Relaxed structures: WS2

One point defect at a time was put into WS2: S vacancy; W vacancy; S-on-W antisite. The perfect cell has 24 atoms. Its lattice was held, and the atoms relaxed.

A neutral S vacancy in WS2 (P63/mmc), 24-atom cell, relaxed in r2SCAN+D3(BJ) (VASP):
{"group": "P3m1", "cell": {"a": 6.338, "c": 12.395}, "sites": [["S", "1a", 0, 0, 0.8766], ["S", "1c", "2/3", "1/3", 0.1249], ["S", "1c", "2/3", "1/3", 0.3768], ["S", "3d", 0.0057, 0.5028, 0.8739], ["S", "3d", 0.1664, 0.3328, 0.3768], ["S", "3d", 0.1668, 0.3335, 0.1249], ["S", "3d", 0.5008, 0.0017, 0.6238], ["W", "1a", 0, 0, 0.2506], ["W", "1c", "2/3", "1/3", 0.7491], ["W", "3d", 0, 0.5, 0.2509], ["W", "3d", 0.1623, 0.3245, 0.7494]]}

A neutral S-on-W antisite in WS2 (P63/mmc), 24-atom cell, relaxed in r2SCAN+D3(BJ) (VASP):
{"group": "Amm2", "cell": {"a": 12.395, "b": 6.338, "c": 10.977}, "sites": [["S", "2b", 0.5, 0, 0.1016], ["S", "4c", 0.1259, 0, 0.1711], ["S", "4c", 0.126, 0, 0.6708], ["S", "4c", 0.375, 0, 0.3388], ["S", "4c", 0.375, 0, 0.837], ["S", "8f", 0.1261, 0.25, 0.421], ["S", "8f", 0.3739, 0.2424, 0.5877], ["W", "2a", 0, 0, 0.3378], ["W", "2a", 0, 0, 0.8378], ["W", "2b", 0.5, 0, 0.671], ["W", "4d", 0, 0.2498, 0.0876], ["W", "4e", 0.5, 0.2393, 0.4197]]}
